Relaxed structures from a DFT study of Ge on Ta's site in Ta3N5 (Cmcm)

They can include metastable forms and reference structures, such as a clean host or a free molecule. Learned potentials proposed many of the starting structures, and made any amorphous part.

A periodic cell (GeN50Ta29, charge -1), relaxed in HSE06:
80
Lattice="0 -10.2616 0 0 0 10.2984 -9.6807 -5.1308 0" pbc="T T T"
Ta -7.747 -11.635 0.627
Ta -3.876 -11.638 0.604
Ta -9.679 -6.496 0.62
Ta -5.8 -6.509 0.605
Ta -1.928 -6.503 0.628
N -5.808 -12.242 0.761
N -7.743 -7.108 0.76
N -3.875 -7.112 0.758
N -0.002 -7.1 0.759
N -1.944 -1.978 0.761
N -7.738 -9.778 1.219
N -3.881 -9.786 1.209
N -0.005 -9.794 1.246
N -5.809 -4.654 1.211
N -1.949 -4.645 1.222
N -7.738 -12.708 2.557
Ta -3.881 -8.256 2.574
Ta -0.016 -8.263 2.609
Ta -7.749 -8.246 2.577
N -5.805 -7.564 2.57
N -1.953 -7.579 2.556
Ta -5.832 -3.126 2.582
Ta -1.962 -3.115 2.582
N -3.886 -2.432 2.575
N -0.005 -2.434 2.582
N -7.712 -9.765 3.932
N -3.865 -9.791 3.925
N -5.818 -4.66 3.928
N -1.968 -4.635 3.933
N 0 -9.727 4.01
N -0.003 -6.955 4.25
N -5.83 -12.262 4.399
N -7.732 -7.101 4.375
N -3.857 -7.131 4.392
N -1.951 -1.971 4.38
Ta -7.787 -11.632 4.53
Ta -3.886 -11.644 4.534
Ta -9.679 -6.503 4.514
Ta -5.792 -6.512 4.538
Ta -1.895 -6.504 4.532
Ge 0.001 -9.017 5.816
Ta -7.724 -8.886 5.76
Ta -3.792 -8.891 5.755
Ta -5.885 -3.757 5.763
Ta -1.949 -3.753 5.762
N -7.866 -13.434 5.899
N -9.674 -8.26 5.89
N -5.774 -8.298 5.912
N -1.809 -8.303 5.898
N -3.895 -3.167 5.911
N -7.742 -10.739 6.367
N -3.835 -10.745 6.364
N -9.678 -5.644 6.386
N -5.834 -5.613 6.364
N -1.933 -5.607 6.365
N -5.836 -12.957 7.689
Ta -7.766 -12.27 7.733
Ta -3.867 -12.288 7.707
N -7.729 -7.829 7.721
N -3.833 -7.835 7.697
Ta -5.784 -7.157 7.708
Ta -9.668 -7.109 7.697
Ta -1.885 -7.138 7.736
N -1.934 -2.692 7.718
N -9.676 -12.955 7.8
N -7.76 -10.739 9.083
N -3.877 -10.745 9.071
N -9.674 -5.607 9.097
N -5.793 -5.615 9.069
N -1.914 -5.609 9.082
N -7.731 -13.415 9.55
N -9.679 -8.289 9.54
N -5.799 -8.283 9.519
N -3.875 -3.155 9.516
N -1.938 -8.284 9.552
Ta -9.679 -14.007 9.684
Ta -7.757 -8.883 9.674
Ta -3.868 -8.89 9.676
Ta -5.813 -3.764 9.683
Ta -1.928 -3.756 9.681

A periodic cell (GeN50Ta29, charge -3), relaxed in HSE06:
80
Lattice="0 -10.2616 0 0 0 10.2984 -9.6807 -5.1308 0" pbc="T T T"
Ta -7.738 -11.619 0.621
Ta -3.864 -11.645 0.609
Ta -5.808 -6.499 0.605
Ta -1.918 -6.508 0.605
Ta -0.007 -1.362 0.629
N -0.001 -7.1 0.747
N -5.807 -12.234 0.758
N -7.741 -7.094 0.763
N -3.875 -7.104 0.764
N -1.941 -1.969 0.779
N -9.658 -14.915 1.232
N -7.715 -9.773 1.225
N -3.887 -9.782 1.215
N -1.952 -4.653 1.227
N -5.785 -4.643 1.208
N -7.739 -12.704 2.56
Ta -0.014 -8.262 2.618
Ta -7.758 -8.25 2.57
Ta -3.888 -8.244 2.574
N -5.811 -7.555 2.567
N -1.948 -7.587 2.563
Ta -5.834 -3.119 2.571
Ta -1.952 -3.124 2.603
N -0.001 -2.454 2.558
N -3.881 -2.423 2.58
N -7.741 -9.78 3.924
N -3.887 -9.781 3.924
N -5.82 -4.654 3.917
N -1.974 -4.643 3.938
N -9.671 -14.875 3.976
N -0.003 -6.985 4.292
N -5.816 -12.242 4.39
N -7.732 -7.095 4.369
N -3.878 -7.113 4.375
N -1.937 -1.962 4.383
Ta -3.874 -11.627 4.53
Ta -9.674 -6.475 4.537
Ta -5.807 -6.501 4.541
Ta -7.775 -11.65 4.555
Ta -1.904 -6.514 4.55
Ta -7.756 -8.887 5.728
Ta -5.847 -3.735 5.748
Ta -3.819 -8.862 5.769
Ta -1.934 -3.76 5.791
N -7.794 -13.429 5.92
Ge 0 -8.996 5.861
N -9.673 -8.322 5.882
N -5.804 -8.282 5.906
N -1.884 -8.291 5.897
N -3.877 -3.156 5.888
N -7.718 -10.741 6.371
N -3.821 -10.734 6.369
N -9.651 -5.677 6.377
N -5.799 -5.601 6.371
N -1.936 -5.616 6.379
N -9.679 -13.044 7.714
N -5.791 -12.974 7.723
Ta -7.728 -12.298 7.682
Ta -3.863 -12.28 7.704
N -7.743 -7.828 7.727
N -3.868 -7.822 7.729
Ta -5.802 -7.157 7.694
Ta -1.911 -7.164 7.72
Ta -9.673 -7.114 7.704
N -1.93 -2.72 7.717
N -7.792 -10.743 9.087
N -3.883 -10.743 9.072
N -5.808 -5.607 9.069
N -1.899 -5.607 9.081
N -0.055 -0.483 9.094
N -7.734 -13.415 9.545
N -5.805 -8.28 9.54
N -3.859 -3.14 9.547
Ta -7.769 -8.892 9.648
N -9.679 -8.284 9.564
N -1.946 -8.284 9.552
Ta -9.673 -13.991 9.664
Ta -3.887 -8.891 9.682
Ta -1.929 -3.759 9.695
Ta -5.804 -3.75 9.653

A periodic cell (GeN50Ta29, charge +3), relaxed in DD-RSH-CAM:
80
Lattice="0 -10.2616 0 0 0 10.2984 -9.6807 -5.1308 0" pbc="T T T"
Ta -7.715 -11.629 0.593
Ta -3.874 -11.614 0.634
Ta -9.675 -6.748 0.551
Ta -5.797 -6.49 0.626
Ta -1.955 -6.5 0.599
N -9.679 -12.382 0.666
N -5.813 -12.225 0.766
N -7.724 -7.091 0.807
N -3.864 -7.101 0.769
N -1.954 -1.964 0.801
N -7.749 -9.784 1.202
N -3.862 -9.762 1.228
N -1.933 -4.65 1.201
N -5.822 -4.633 1.222
N 0 -10.026 1.93
N -7.765 -12.595 2.583
Ta -7.739 -8.289 2.585
Ta -3.891 -8.227 2.582
Ta 0 -8.05 2.594
N -5.782 -7.586 2.585
N -1.91 -7.438 2.581
Ta -1.956 -3.159 2.583
Ta -5.804 -3.1 2.58
N -3.898 -2.454 2.584
N -0.001 -2.538 2.565
N -0.002 -10.033 3.151
N -3.842 -9.77 3.929
N -5.827 -4.637 3.93
N -7.792 -9.799 3.96
N -1.88 -4.665 3.96
N -7.726 -7.097 4.345
N -5.82 -12.231 4.404
N -3.859 -7.104 4.399
N -1.949 -1.969 4.351
Ta -3.868 -11.624 4.521
N -0.003 -7.354 4.548
Ta -5.805 -6.49 4.534
Ta -7.716 -11.658 4.579
Ta -9.677 -6.691 4.616
Ta -1.96 -6.526 4.569
Ta -7.701 -8.886 5.768
Ta -3.849 -8.893 5.759
Ta -5.822 -3.762 5.761
Ta -1.979 -3.754 5.766
N -5.817 -8.266 5.923
N -9.675 -8.185 5.905
N -3.856 -3.144 5.92
N -7.731 -13.421 5.978
Ge 0.001 -8.703 6.004
N -1.944 -8.291 5.98
N -9.678 -5.461 6.17
N -7.677 -10.715 6.383
N -3.859 -10.733 6.354
N -5.817 -5.602 6.363
N -2.018 -5.585 6.38
N -5.745 -12.896 7.718
Ta -7.585 -12.238 7.709
Ta -3.814 -12.217 7.72
N -3.928 -7.777 7.73
N -0.002 -7.808 7.686
N -7.8 -7.747 7.731
Ta -5.849 -7.092 7.72
Ta -2.083 -7.104 7.709
Ta -9.672 -6.947 7.704
N -1.872 -2.607 7.727
N -7.721 -10.721 9.072
N -3.866 -10.727 9.098
N -5.797 -5.596 9.098
N -1.954 -5.589 9.072
N -9.68 -5.518 9.242
Ta -0.003 -8.699 9.412
N -7.708 -13.4 9.499
N -5.824 -8.269 9.533
N -1.968 -8.265 9.505
N -9.677 -8.218 9.539
N -3.856 -3.141 9.529
Ta -7.709 -8.897 9.67
Ta -3.895 -8.881 9.695
Ta -5.789 -3.752 9.695
Ta -1.978 -3.765 9.671

A periodic cell (GeN50Ta29, charge +2, net moment 1 μB), relaxed in DD-RSH-CAM:
80
Lattice="0 -10.2616 0 0 0 10.2984 -9.6807 -5.1308 0" pbc="T T T"
Ta -7.721 -11.64 0.604
Ta -3.866 -11.621 0.633
Ta -9.674 -6.659 0.592
Ta -5.804 -6.49 0.625
Ta -1.949 -6.51 0.608
N -9.679 -12.389 0.676
N -5.809 -12.228 0.767
N -7.728 -7.11 0.797
N -3.869 -7.099 0.768
N -1.949 -1.982 0.793
N -7.76 -9.793 1.205
N -3.864 -9.766 1.226
N -1.923 -4.659 1.206
N -5.82 -4.633 1.227
N -0.002 -10.025 1.845
N -7.761 -12.6 2.588
Ta -7.747 -8.291 2.581
Ta -3.882 -8.232 2.581
Ta -0.001 -8.13 2.592
N -5.784 -7.584 2.583
N -1.915 -7.451 2.585
Ta -1.947 -3.159 2.579
Ta -5.814 -3.104 2.586
N -0.001 -2.544 2.557
N -3.896 -2.449 2.587
N 0.001 -10.048 3.175
N -3.847 -9.77 3.931
N -5.823 -4.641 3.938
N -7.807 -9.804 3.952
N -1.866 -4.669 3.953
N -7.732 -7.112 4.349
N -5.82 -12.229 4.41
N -3.858 -7.104 4.403
N -1.945 -1.98 4.355
Ta -3.862 -11.627 4.525
Ta -5.811 -6.5 4.533
Ta -7.724 -11.665 4.575
N -0.002 -7.383 4.553
Ta -9.678 -6.589 4.56
Ta -1.951 -6.533 4.567
Ta -7.725 -8.878 5.758
Ta -3.853 -8.894 5.761
Ta -5.821 -3.755 5.767
Ta -1.953 -3.745 5.756
N -5.824 -8.27 5.924
N -9.674 -8.15 5.896
N -3.848 -3.144 5.922
N -7.728 -13.42 5.985
Ge 0 -8.7 6.004
N -1.95 -8.289 5.987
N -9.679 -5.442 6.168
N -7.701 -10.714 6.382
N -3.855 -10.735 6.361
N -5.82 -5.601 6.362
N -1.99 -5.582 6.379
N -5.747 -12.894 7.724
Ta -7.592 -12.23 7.714
Ta -3.812 -12.226 7.722
N -7.797 -7.753 7.728
N -3.927 -7.773 7.731
N -0.002 -7.808 7.691
Ta -5.851 -7.101 7.716
Ta -2.076 -7.096 7.713
Ta -9.672 -6.966 7.705
N -1.875 -2.611 7.725
N -7.739 -10.718 9.081
N -3.864 -10.727 9.099
N -5.802 -5.6 9.094
N -1.935 -5.586 9.081
N -9.679 -5.505 9.223
Ta -0.002 -8.701 9.428
N -7.704 -13.4 9.5
N -5.828 -8.27 9.53
N -1.97 -8.265 9.503
N -9.678 -8.194 9.536
N -3.852 -3.145 9.528
Ta -7.736 -8.883 9.679
Ta -3.897 -8.88 9.694
Ta -5.787 -3.757 9.697
Ta -1.954 -3.752 9.681

A periodic cell (GeN50Ta29, charge +1), relaxed in DD-RSH-CAM:
80
Lattice="0 -10.2616 0 0 0 10.2984 -9.6807 -5.1308 0" pbc="T T T"
Ta -7.745 -11.673 0.643
Ta -3.887 -11.645 0.638
Ta -5.787 -6.519 0.64
Ta -1.926 -6.539 0.644
N -0.001 -7.166 0.736
Ta -9.676 -6.537 0.671
N -5.822 -12.266 0.772
N -7.737 -7.127 0.763
N -3.859 -7.132 0.772
N -1.947 -1.993 0.763
N -7.723 -9.818 1.238
N -3.852 -9.798 1.236
N 0.001 -9.812 1.168
N -5.831 -4.669 1.235
N -1.965 -4.683 1.238
N -0.002 -2.479 2.504
N -7.76 -12.67 2.585
Ta -7.694 -8.291 2.556
Ta -3.859 -8.27 2.589
Ta -0.011 -8.305 2.587
N -5.784 -7.604 2.563
N -1.926 -7.529 2.587
Ta -2.007 -3.155 2.556
Ta -5.848 -3.142 2.593
N -3.904 -2.469 2.567
N -0.004 -9.894 3.789
N -3.855 -9.789 3.949
N -1.908 -4.655 3.948
N -7.765 -9.789 3.95
N -5.827 -4.658 3.951
N -7.71 -7.165 4.341
N -1.968 -2.031 4.345
N -5.806 -12.237 4.393
N -3.878 -7.107 4.391
Ta -9.676 -6.677 4.377
N -0.004 -7.212 4.473
Ta -7.713 -11.632 4.561
Ta -3.863 -11.644 4.55
Ta -5.812 -6.51 4.559
Ta -1.968 -6.498 4.551
N -0.015 -10.084 5.208
Ta -7.726 -8.861 5.775
Ta -3.832 -8.894 5.772
Ta -5.843 -3.761 5.779
Ta -1.95 -3.73 5.771
Ge 0 -8.432 5.934
N -5.805 -8.285 5.935
N -3.864 -3.159 5.93
N -7.713 -13.36 5.959
N -1.966 -8.224 5.964
N -9.673 -8.079 5.966
N -3.835 -10.751 6.376
N -7.747 -10.705 6.386
N -5.84 -5.62 6.381
N -1.939 -5.572 6.385
N -9.679 -12.93 7.697
N -5.781 -12.946 7.745
Ta -3.855 -12.269 7.738
Ta -7.659 -12.247 7.744
Ta -5.803 -7.141 7.742
Ta -2.002 -7.112 7.741
N -7.722 -7.859 7.782
N -3.889 -7.812 7.76
N -1.947 -2.712 7.774
Ta -9.672 -7.302 7.96
N -9.677 -5.65 8.971
N -7.687 -10.751 9.102
N -3.871 -10.757 9.101
N -5.805 -5.628 9.102
N -1.98 -5.616 9.103
N -7.751 -13.424 9.518
N -1.921 -8.291 9.521
Ta -0.001 -8.898 9.649
N -9.677 -8.361 9.577
N -5.777 -8.305 9.565
N -3.897 -3.174 9.558
Ta -7.659 -8.927 9.709
Ta -3.851 -8.908 9.701
Ta -5.828 -3.78 9.704
Ta -2.021 -3.794 9.715

A periodic cell (GeN50Ta29, net moment 1 μB), relaxed in DD-RSH-CAM:
80
Lattice="0 -10.2616 0 0 0 10.2984 -9.6807 -5.1308 0" pbc="T T T"
Ta -7.752 -11.638 0.627
Ta -3.882 -11.64 0.601
Ta -5.797 -6.512 0.598
Ta -1.926 -6.509 0.63
Ta 0 -1.373 0.608
N -5.814 -12.246 0.762
N -7.743 -7.114 0.755
N -3.874 -7.115 0.761
N -0.002 -7.115 0.755
N -1.945 -1.983 0.759
N -7.748 -9.78 1.215
N -3.88 -9.789 1.204
N -0.006 -9.802 1.24
N -5.813 -4.658 1.204
N -1.944 -4.648 1.218
N -7.75 -12.713 2.571
Ta -3.874 -8.261 2.567
Ta -0.014 -8.311 2.582
Ta -7.75 -8.242 2.561
N -5.806 -7.578 2.57
N -1.941 -7.582 2.569
Ta -5.834 -3.13 2.568
Ta -1.95 -3.11 2.562
N -3.885 -2.443 2.576
N -0.004 -2.426 2.579
N -7.765 -9.774 3.925
N -3.85 -9.787 3.928
N -5.827 -4.656 3.927
N -1.907 -4.645 3.93
N -0.001 -9.693 4.029
N -0.005 -6.915 4.278
N -5.815 -12.257 4.394
N -7.742 -7.105 4.37
N -3.876 -7.127 4.389
N -1.943 -1.977 4.373
Ta -7.709 -11.61 4.548
Ta -3.865 -11.641 4.523
Ta -9.68 -6.48 4.519
Ta -5.815 -6.504 4.532
Ta -1.977 -6.483 4.554
Ta -7.733 -8.87 5.773
Ta -3.807 -8.894 5.761
Ta -5.882 -3.757 5.761
Ta -1.954 -3.741 5.775
N -7.887 -13.408 5.883
Ge -0.005 -9.014 5.889
N -5.78 -8.296 5.907
N -1.797 -8.275 5.884
N -9.679 -8.246 5.886
N -3.899 -3.167 5.902
N -7.698 -10.727 6.368
N -3.83 -10.744 6.359
N -5.856 -5.611 6.359
N -2 -5.597 6.372
N 0.001 -0.511 6.388
N -5.847 -12.959 7.677
Ta -7.765 -12.264 7.741
Ta -3.875 -12.288 7.703
N -7.736 -7.831 7.715
N -3.835 -7.837 7.684
Ta -5.793 -7.159 7.706
Ta -9.677 -7.114 7.701
Ta -1.903 -7.134 7.745
N -1.943 -2.694 7.711
N -0.002 -7.841 7.784
N -3.883 -10.751 9.07
N -7.768 -10.742 9.086
N -5.796 -5.619 9.068
N -1.913 -5.611 9.087
N -0.001 -0.479 9.092
N -7.737 -13.415 9.541
N -5.8 -8.285 9.51
N -1.944 -8.283 9.545
N -3.884 -3.155 9.507
N -0.003 -3.157 9.532
Ta -7.757 -8.886 9.676
Ta -3.872 -8.899 9.676
Ta -0.004 -8.878 9.671
Ta -5.818 -3.771 9.681
Ta -1.937 -3.759 9.681

A periodic cell (GeN50Ta29, charge -1), relaxed in DD-RSH-CAM:
80
Lattice="0 -10.2616 0 0 0 10.2984 -9.6807 -5.1308 0" pbc="T T T"
Ta -7.746 -11.636 0.628
Ta -3.876 -11.639 0.605
Ta -9.679 -6.497 0.622
Ta -5.799 -6.509 0.606
Ta -1.927 -6.503 0.629
N -5.808 -12.243 0.762
N -7.743 -7.11 0.761
N -3.875 -7.113 0.759
N -0.002 -7.101 0.76
N -1.944 -1.979 0.762
N -7.738 -9.779 1.218
N -3.881 -9.787 1.209
N -0.005 -9.794 1.245
N -5.81 -4.655 1.21
N -1.949 -4.646 1.221
N -7.739 -12.71 2.557
Ta -3.882 -8.259 2.574
Ta -0.017 -8.266 2.609
Ta -7.75 -8.249 2.577
N -5.806 -7.566 2.57
N -1.953 -7.581 2.556
Ta -5.833 -3.128 2.582
Ta -1.962 -3.118 2.583
N -3.886 -2.434 2.575
N -0.005 -2.435 2.583
N -7.712 -9.767 3.933
N -3.865 -9.792 3.926
N -5.817 -4.661 3.928
N -1.967 -4.637 3.934
N 0.001 -9.726 4.011
N -0.003 -6.957 4.251
N -5.829 -12.263 4.397
N -7.733 -7.102 4.374
N -3.858 -7.132 4.39
N -1.951 -1.972 4.378
Ta -7.787 -11.632 4.53
Ta -3.885 -11.645 4.533
Ta -9.678 -6.501 4.514
Ta -5.792 -6.512 4.537
Ta -1.895 -6.504 4.532
Ge 0 -9.013 5.816
Ta -7.724 -8.886 5.761
Ta -3.795 -8.891 5.756
Ta -5.882 -3.757 5.763
Ta -1.949 -3.753 5.763
N -7.862 -13.433 5.9
N -9.674 -8.257 5.891
N -5.775 -8.296 5.914
N -1.812 -8.302 5.899
N -3.893 -3.166 5.913
N -7.743 -10.738 6.366
N -3.836 -10.745 6.364
N -9.678 -5.641 6.385
N -5.834 -5.612 6.364
N -1.933 -5.606 6.365
N -5.835 -12.956 7.689
Ta -7.765 -12.268 7.732
Ta -3.866 -12.285 7.707
N -7.73 -7.828 7.721
N -3.833 -7.834 7.697
Ta -5.784 -7.155 7.708
Ta -9.667 -7.104 7.697
Ta -1.886 -7.136 7.735
N -1.934 -2.69 7.718
N -9.676 -12.954 7.797
N -7.761 -10.738 9.083
N -3.876 -10.744 9.072
N -9.674 -5.605 9.098
N -5.793 -5.614 9.07
N -1.914 -5.608 9.082
N -7.731 -13.415 9.548
N -9.679 -8.288 9.538
N -5.799 -8.282 9.518
N -3.875 -3.154 9.515
N -1.938 -8.283 9.551
Ta -9.679 -14.006 9.681
Ta -7.758 -8.883 9.673
Ta -3.868 -8.89 9.675
Ta -5.813 -3.764 9.682
Ta -1.928 -3.756 9.68

A periodic cell (GeN50Ta29, charge -3), relaxed in DD-RSH-CAM:
80
Lattice="0 -10.2616 0 0 0 10.2984 -9.6807 -5.1308 0" pbc="T T T"
Ta -7.737 -11.619 0.623
Ta -3.863 -11.646 0.61
Ta -5.807 -6.5 0.606
Ta -1.917 -6.508 0.606
Ta -0.007 -1.364 0.631
N -0.002 -7.102 0.748
N -5.807 -12.235 0.758
N -7.741 -7.095 0.765
N -3.874 -7.105 0.765
N -1.941 -1.969 0.781
N -9.658 -14.916 1.233
N -7.716 -9.773 1.224
N -3.887 -9.784 1.214
N -1.952 -4.654 1.226
N -5.786 -4.644 1.207
N -7.74 -12.706 2.561
Ta -7.758 -8.253 2.569
Ta -0.015 -8.264 2.618
Ta -3.888 -8.247 2.573
N -5.81 -7.557 2.567
N -1.947 -7.588 2.564
Ta -5.834 -3.122 2.571
Ta -1.953 -3.126 2.602
N -0.001 -2.455 2.56
N -3.882 -2.425 2.58
N -7.742 -9.781 3.925
N -3.886 -9.783 3.924
N -5.819 -4.655 3.917
N -1.974 -4.643 3.939
N -9.671 -14.873 3.98
N -0.004 -6.987 4.293
N -5.817 -12.244 4.39
N -7.733 -7.096 4.367
N -3.877 -7.115 4.374
N -1.936 -1.962 4.382
Ta -3.874 -11.629 4.528
Ta -9.674 -6.474 4.536
Ta -5.806 -6.502 4.54
Ta -1.904 -6.513 4.549
Ta -7.774 -11.649 4.553
Ta -7.757 -8.886 5.728
Ta -5.845 -3.737 5.747
Ta -3.821 -8.865 5.769
Ta -1.933 -3.758 5.793
N -7.795 -13.429 5.921
Ge 0 -8.993 5.862
N -9.672 -8.317 5.883
N -5.804 -8.282 5.907
N -1.883 -8.291 5.898
N -3.877 -3.155 5.889
N -7.719 -10.741 6.371
N -3.821 -10.735 6.368
N -9.652 -5.671 6.377
N -5.798 -5.601 6.37
N -1.934 -5.615 6.379
N -9.68 -13.045 7.713
N -5.793 -12.973 7.721
Ta -7.728 -12.294 7.682
Ta -3.862 -12.279 7.705
N -7.744 -7.826 7.727
N -3.867 -7.822 7.728
Ta -5.802 -7.155 7.693
Ta -1.912 -7.161 7.722
Ta -9.672 -7.11 7.705
N -1.93 -2.718 7.717
N -7.793 -10.743 9.087
N -3.882 -10.743 9.072
N -5.808 -5.607 9.069
N -1.899 -5.606 9.081
N -0.055 -0.482 9.095
N -7.735 -13.413 9.543
N -5.804 -8.279 9.54
N -3.86 -3.139 9.545
Ta -7.77 -8.891 9.645
N -9.679 -8.283 9.564
N -1.946 -8.283 9.551
Ta -9.673 -13.992 9.664
Ta -3.888 -8.891 9.681
Ta -5.804 -3.75 9.651
Ta -1.93 -3.756 9.694
